Crystal record: MnRh4CuGa2 (P4/mmm)

The starting structure is a calculated one from the Open Quantum Materials Database.

Structure relaxed by PBEsol in the program VASP. Also run on that structure: SCAN (VASP). Relaxed separately: the machine-learned potential PET-OMat-S.

Computing times, on virtual CPUs of a shared Intel Xeon server
Method | k-points | One run
PBEsol (VASP) | 9×9×7 | not given
rMS-RPBEl (VASP) | 9×9×7 | not given
SCAN (VASP) | 9×9×7 | not given
PET-OMat-S | n/a | under 1 s on 1 CPU
PBEsol+DMFT (w2dynamics) | 8×8×6 | 8.6 min on 8 CPUs
One run is the wall time to compute the 8-atom cell from scratch, at fixed geometry with those k-points, plus any analysis of its bands, orbitals and charges, which differs between methods. DMFT's k-points and times are for primitive cells, which can have fewer atoms, and one run covers its bands and all the iterations of its loop.

The formation energy's elemental references include antiferromagnetic fcc Mn. The anisotropy is the energy with the spins across an axis, as a mean over such directions, less that with them along it. Here that axis is the crystal's main axis of symmetry. It is the spin-orbit part alone, with no dipolar or shape energy, for a perfectly ordered crystal at 0 K, from the magnetic force theorem on a finer k-mesh than the one listed (in the first method, 15×15×11). In tests on 17 metals, PBEsol gave the measured sign for 16, but came within a factor of two for only 10. Bulk MnRh4CuGa2 was computed with parallel spins. At its relaxed geometry under PBEsol, one antiparallel start ends within 15 meV per magnetic atom, so the true order is left open.

The crystal is tetragonal (P4/mmm). Its primitive cell in extended XYZ format, in Å:
8
Lattice="4.1954 0 0 0 4.1954 0 0 0 5.9533" pbc="T T T"
Mn 0 0 0
Cu 2.098 2.098 2.977
Ga 0 0 2.977
Ga 2.098 2.098 0
Rh 0 2.098 1.489
Rh 0 2.098 4.464
Rh 2.098 0 1.489
Rh 2.098 0 4.464

At 0 K, PET-OMat-S finds no imaginary vibration in a supercell of 64 atoms.

Property | PBEsol | PET-OMat-S | SCAN
Formation energy (eV/atom) | −0.442 | −0.452 | n/a
Spin moment per atom (μB) | 0.47 | n/a | 0.53
Volume per atom (Å³) | 13.10 | 13.60 | n/a
Magnetocrystalline anisotropy (positive for an easy axis), in meV/atom | −0.096 | n/a | n/a

It has no band gap in PBEsol, and the states at the Fermi level are mainly Rh d. Dynamical mean-field theory (PBEsol+DMFT in w2dynamics; U = 6 eV and J = 0.76 eV on Mn d; U = 4.5 eV and J = 0.67 eV on Rh d) describes the paramagnet at 600 K. Such results depend on U and J. The paramagnet is a metal whose carriers scatter off the localised d electrons of Mn, so no mass enhancement is given. It has unscreened d moments of up to 3.8 μB.